Relaxed structures: GeSiO4

In GeSiO4, a fraction x of the O atoms was replaced by S. Every composition used one cell of 6 atoms with 4 of these sites, and the atoms and the lattice relaxed.

GeSiSO3 (P1), relaxed in PBEsol (Quantum ESPRESSO):
6
Lattice="-5.5609 0.0649 -0.3249 -0.3681 5.0693 0.012 2.7402 -2.5869 -3.5081" pbc="T T T"
S -0.893 -1.929 -3.639
Si 2.265 2.443 -3.48
O -4.142 2.805 -2.448
Ge -0.309 2.501 -1.779
O -0.579 0.833 -1.287
O -0.645 3.448 -0.332

GeSiSO3 (P1), relaxed in PBE (CP2K):
6
Lattice="-5.6238 0.0599 -0.3382 -0.3667 5.1162 0.0034 2.7626 -2.6025 -3.546" pbc="T T T"
S -0.921 -1.96 -3.677
Si 2.288 2.476 -3.526
O -4.189 2.837 -2.504
Ge -0.316 2.529 -1.81
O -0.57 0.839 -1.299
O -0.652 3.49 -0.343

GeSiS2O2 (C2), unstable to distortion according to a learned potential, relaxed in r2SCAN (VASP):
{"group": "C2", "cell": {"a": 7.426, "b": 8.325, "c": 4.844, "beta": 129.59}, "sites": [["Ge", "2b", 0, 0.7535, 0.5], ["O", "4c", 0.1237, 0.8812, 0.3634], ["S", "4c", 0.2418, 0.1239, 0.0007], ["Si", "2a", 0, 0.9864, 0]]}

GeSiS2O2 (C2), unstable to distortion according to a learned potential, relaxed in PBEsol (Quantum ESPRESSO):
{"group": "C2", "cell": {"a": 7.424, "b": 8.262, "c": 4.839, "beta": 129.63}, "sites": [["Ge", "2b", 0, 0.7531, 0.5], ["O", "4c", 0.129, 0.8813, 0.3689], ["S", "4c", 0.2414, 0.1239, 0.9953], ["Si", "2a", 0, 0.9865, 0]]}

GeSiS2O2 (C2), unstable to distortion according to a learned potential, relaxed in PBE (CP2K):
{"group": "C2", "cell": {"a": 7.527, "b": 8.388, "c": 4.922, "beta": 129.59}, "sites": [["Ge", "2b", 0, 0.7524, 0.5], ["O", "4c", 0.1254, 0.8822, 0.3639], ["S", "4c", 0.2407, 0.1235, 0.0009], ["Si", "2a", 0, 0.9861, 0]]}

GeSiS3O (P1), relaxed in PBEsol (Quantum ESPRESSO):
6
Lattice="-5.6612 0.0863 0.2035 -0.3987 5.8017 -0.0883 3.1713 -2.8767 -3.9013" pbc="T T T"
Si -2.362 -2.75 -3.69
O -0.786 -2.441 -3.37
S -3.778 3.877 -2.076
Ge -0.141 2.942 -2.046
S -0.441 0.738 -1.919
S -0.887 3.8 -0.133

GeSiS3O (P1), relaxed in PBE (CP2K):
6
Lattice="-5.7515 0.0899 0.2188 -0.4057 5.9271 -0.0667 3.23 -2.9545 -3.9877" pbc="T T T"
Si -2.394 -2.828 -3.762
O -0.812 -2.515 -3.427
Ge -0.138 2.999 -2.064
S -3.836 3.919 -2.119
S -0.443 0.771 -1.917
S -0.879 3.905 -0.14

GeSiS4 (I-4), relaxed in PBE (CP2K):
{"group": "I-4", "cell": {"a": 5.666, "c": 8.976}, "sites": [["Ge", "2d", 0, 0.5, 0.75], ["S", "8g", 0.2234, 0.761, 0.8793], ["Si", "2a", 0, 0, 0]]}
